Fe2Co2NiPt3 (Fmmm)

Fe2Co2NiPt3 was built from FeCoNi2 (P4/mmm) by replacing 75% of the Ni by Pt in an ordered pattern.

The geometry is from PBEsol (our DFT code, 420 eV cutoff) under symmetry constraints. Single-point runs followed with MVS (VASP). Values from the machine-learned potential PET-OMat-S and r2SCAN (our DFT code) follow a separate relaxation.

Computing times, on virtual CPUs of a shared AMD EPYC server
Method | k-points | One run
PBEsol (our DFT code) | 11×11×11 | 2.3 min on 2 CPUs
r2SCAN (our DFT code) | 11×11×11 | 2 min on 2 CPUs
MVS (VASP) | 11×11×11 | not given
PET-OMat-S | n/a | under 1 s on 1 CPU
PBEsol+DMFT (w2dynamics) | 8×8×8 | not given
One run is the wall time to compute the 8-atom cell from scratch, at fixed geometry with those k-points, plus any analysis of its bands, orbitals and charges, which differs between methods. DMFT's k-points and times are for primitive cells, which can have fewer atoms, and one run covers its bands and all the iterations of its loop.

MVS is the meta-GGA “made very simple”, a forerunner of SCAN. The density of states is a broadened average over interpolated bands, and can be 20% or more from the value at the Fermi level itself. Bulk Fe2Co2NiPt3 was computed with parallel spins. At its relaxed geometry under PBEsol, the lower of two antiparallel starts ends about 80 meV per magnetic atom higher, and no other order was tried.

The crystal is orthorhombic, Fmmm (No. 69), with a = 7.362 Å, b = 7.399 Å, c = 7.419 Å. Its sites are Fe 8e (1/4, 1/4, 0); Co 8d (1/4, 0, 1/4); Pt 8c (0, 1/4, 1/4), 4a (0, 0, 0); Ni 4b (0, 0, 1/2).

At 0 K, PBEsol finds no imaginary vibration at the zone centre. Its PBEsol energy of mixing from FeCoNi2 and FeCoPt2 in the P4/mmm structure is +8 meV/atom.

Property | Method and value
Formation energy (eV/atom) | PBEsol gives −0.128, PET-OMat-S gives −0.157, r2SCAN gives −0.245
Spin moment per atom (μB) | PBEsol gives 1.38, r2SCAN gives 1.50, MVS gives 1.53
Volume per atom (Å³) | PBEsol gives 12.63, PET-OMat-S gives 13.11, r2SCAN gives 13.07
Bulk modulus (GPa) | PBEsol gives 238, PET-OMat-S gives 165, r2SCAN gives 214
Density of states within 0.4 eV of E_F (states/eV per atom) | PBEsol gives 0.87, r2SCAN gives 0.53, MVS gives 0.65
Shear modulus (GPa) | PBEsol gives 120, PET-OMat-S gives 100, r2SCAN gives 95

It has no band gap in PBEsol. The force field EAM disagrees on the shear modulus, giving 54 GPa. Dynamical mean-field theory (PBEsol+DMFT in w2dynamics; U = 7.3 eV and J = 0.88 eV on Co d; U = 6.6 eV and J = 0.82 eV on Fe d; U = 8.5 eV and J = 0.93 eV on Ni d) describes the paramagnet at 600 K. Such results depend on U and J. The paramagnet is a bad metal, in which d electrons of Fe scatter too strongly to form quasiparticles, so it has no mass enhancement. It has unscreened d moments of up to 2.6 μB.